Computed properties of La3ScO6 (P3m1)

This crystal was modelled from La3YO6 (P3m1; itself made from La2O3 by substitution) by replacing Y by Sc.

VASP relaxed the cell in PBE, with PBE PAW potentials (O, Sc_sv, La), a 520 eV cutoff, Gaussian smearing of 0.02 eV. That geometry also served for r2SCAN (VASP). A copy was also relaxed with the machine-learned potential MACE-MPA-0.

Computing times, on virtual CPUs of a shared server
Method | k-points | One run
PBE (VASP) | 7×7×2 | 2.7 min on 1 CPU
r2SCAN (VASP) | 7×7×2 | 11 min on 1 CPU
MACE-MPA-0 | n/a | under 1 s on 1 CPU
One run is the wall time to compute the 10-atom cell from scratch, at fixed geometry with those k-points, plus any analysis of its bands, orbitals and charges, which differs between methods.

A machine-learned potential finds that this structure, once disturbed, distorts and gains at least 61 meV per atom.

Property | Method and value
Band gap (eV) | PBE gives 3.36, r2SCAN gives 3.77
Formation energy (eV/atom) | PBE gives −3.365, MACE-MPA-0 gives −3.518
Volume per atom (Å³) | PBE gives 15.34, MACE-MPA-0 gives 15.28
Harmonic-mean electron mass (m_e) | PBE gives 1.553

In PBE the gap is indirect; the valence edge is mainly O p; the conduction edge is mainly Sc d.

At 0 K, MACE-MPA-0 finds it unstable, with imaginary vibration at the zone centre (down to 55i cm⁻¹).

The crystal is trigonal (P3m1). Its primitive cell in fractional coordinates:
a, b, c = 3.843, 3.843, 11.996 Å; α, β, γ = 90°, 90°, 120°
O 0 0 0.1998
O 0.6667 0.3333 0.3412
O 0.3333 0.6667 0.0164
O 0 0 0.668
O 0.6667 0.3333 0.8215
O 0.3333 0.6667 0.4873
Sc 0 0 0.3671
La 0.6667 0.3333 0.1315
La 0 0 0.8686
La 0.6667 0.3333 0.5986

La has 7 O at 2.29 to 2.84 Å; Sc has 7 O at 2.01 to 2.65 Å.